Ge2ZnO3 (P21/m)

Ge2ZnO3 was modelled from Sn2ZnO3 (P21/m; itself made from SnO by substitution) by replacing Sn by Ge.

How was it computed?
We optimised the atoms and lattice with plane-wave r2SCAN+rVV10 in VASP, keeping the symmetry. We then ran the hybrid HSE06 (VASP) on the result. For comparison we relaxed it with rev-vdW-DF2 (VASP).

Computing times, on virtual CPUs of a shared Intel Xeon server
Method | k-points | One run
r2SCAN+rVV10 (VASP) | 4×6×3 | 3.6 min on 8 CPUs
rev-vdW-DF2 (VASP) | 4×6×3 | 3.3 min on 6 CPUs
LAK (VASP) | 4×6×3 | 8.2 min on 2 CPUs
r2SCAN0 (VASP) | 2×3×2 | 3.4 min on 8 CPUs
HSE06 (VASP) | 3×5×3 | 12 min on 16 CPUs
One run is the wall time to compute the 12-atom cell from scratch, at fixed geometry with those k-points, plus any analysis of its bands, orbitals and charges, which differs between methods. Semilocal runs correct the energies, forces and stresses of HSE06 (VASP) for a coarse k-mesh, and a single run's time leaves them out.

A machine-learned potential finds that this structure, once disturbed, distorts and gains at least 91 meV per atom. The HSE06 k-mesh is coarse, which can put its gap about 0.05 eV off.

Where are the atoms?
data_Ge2ZnO3
_symmetry_space_group_name_H-M 'P21/m'
_symmetry_Int_Tables_number 11
_cell_length_a 5.427
_cell_length_b 4.011
_cell_length_c 7.839
_cell_angle_alpha 90
_cell_angle_beta 95.26
_cell_angle_gamma 90
loop_
_atom_site_label
_atom_site_fract_x
_atom_site_fract_y
_atom_site_fract_z
O1 0.2472 0.75 0.216
O2 0.1511 0.25 0.4225
O3 0.4575 0.25 0.0941
Zn1 0.1633 0.75 0.4548
Ge1 0.5791 0.75 0.1582
Ge2 0.1149 0.25 0.1655

What does the calculation predict?
Property | Method and value
Band gap (eV) | r2SCAN+rVV10 gives 0.98, HSE06 gives 1.60, rev-vdW-DF2 gives 0.91
Formation energy (eV/atom) | r2SCAN+rVV10 gives −1.207, rev-vdW-DF2 gives −1.214
Volume per atom (Å³) | r2SCAN+rVV10 gives 14.16, rev-vdW-DF2 gives 14.86
Harmonic-mean electron mass (m_e) | rev-vdW-DF2 gives 1.577

In r2SCAN+rVV10 the gap is nearly direct; the valence edge is mainly O p and Ge s. r2SCAN0 typically makes a semiconductor's gap 0.7 eV too wide. The hybrid r2SCAN0 in the program VASP disagrees on the band gap, giving 2.43 eV.